Relaxed structures: CrSi

Biaxial strain was applied to CrSi in the (001) plane. Positive strain is tensile. The atoms and the rest of the lattice relaxed, so that the only stress is the imposed one.

CrSi (P213), +1% biaxial strain in the (001) plane, relaxed in PBEsol (GPAW):
{"group": "P2_12_12_1", "cell": {"a": 4.528, "b": 4.601, "c": 4.601}, "sites": [["Cr", "4a", 0.1118, 0.1142, 0.6108], ["Si", "4a", 0.0972, 0.5994, 0.4037]]}

CrSi (P213), +1% biaxial strain in the (001) plane, relaxed in r2SCAN (VASP):
{"group": "P2_12_12_1", "cell": {"a": 4.53, "b": 4.602, "c": 4.602}, "sites": [["Cr", "4a", 0.1124, 0.1149, 0.6115], ["Si", "4a", 0.0976, 0.5999, 0.4033]]}

CrSi (P213), +2% biaxial strain in the (001) plane, relaxed in PBEsol (GPAW):
{"group": "P2_12_12_1", "cell": {"a": 4.501, "b": 4.647, "c": 4.647}, "sites": [["Cr", "4a", 0.1115, 0.1166, 0.6096], ["Si", "4a", 0.0965, 0.6011, 0.405]]}

CrSi (P213), +2% biaxial strain in the (001) plane, relaxed in r2SCAN (VASP):
{"group": "P2_12_12_1", "cell": {"a": 4.502, "b": 4.648, "c": 4.648}, "sites": [["Cr", "4a", 0.1122, 0.1173, 0.6102], ["Si", "4a", 0.0969, 0.6018, 0.4047]]}

CrSi (P213), +3% biaxial strain in the (001) plane, relaxed in PBEsol (GPAW):
{"group": "P2_12_12_1", "cell": {"a": 4.472, "b": 4.692, "c": 4.692}, "sites": [["Cr", "4a", 0.1111, 0.1191, 0.6082], ["Si", "4a", 0.0957, 0.6029, 0.4063]]}

CrSi (P213), +3% biaxial strain in the (001) plane, relaxed in r2SCAN (VASP):
{"group": "P2_12_12_1", "cell": {"a": 4.472, "b": 4.693, "c": 4.693}, "sites": [["Cr", "4a", 0.1119, 0.12, 0.6087], ["Si", "4a", 0.0961, 0.6037, 0.4061]]}

CrSi (P213), +3% biaxial strain in the (001) plane, other dimensions held, relaxed in PBEsol (GPAW):
{"group": "P2_12_12_1", "cell": {"a": 4.556, "b": 4.692, "c": 4.692}, "sites": [["Cr", "4a", 0.1124, 0.1169, 0.6106], ["Si", "4a", 0.0966, 0.6002, 0.4049]]}

CrSi (P213), +3% biaxial strain in the (001) plane, other dimensions held, relaxed in r2SCAN (VASP):
{"group": "P2_12_12_1", "cell": {"a": 4.557, "b": 4.693, "c": 4.693}, "sites": [["Cr", "4a", 0.1132, 0.1177, 0.6114], ["Si", "4a", 0.097, 0.6008, 0.4046]]}
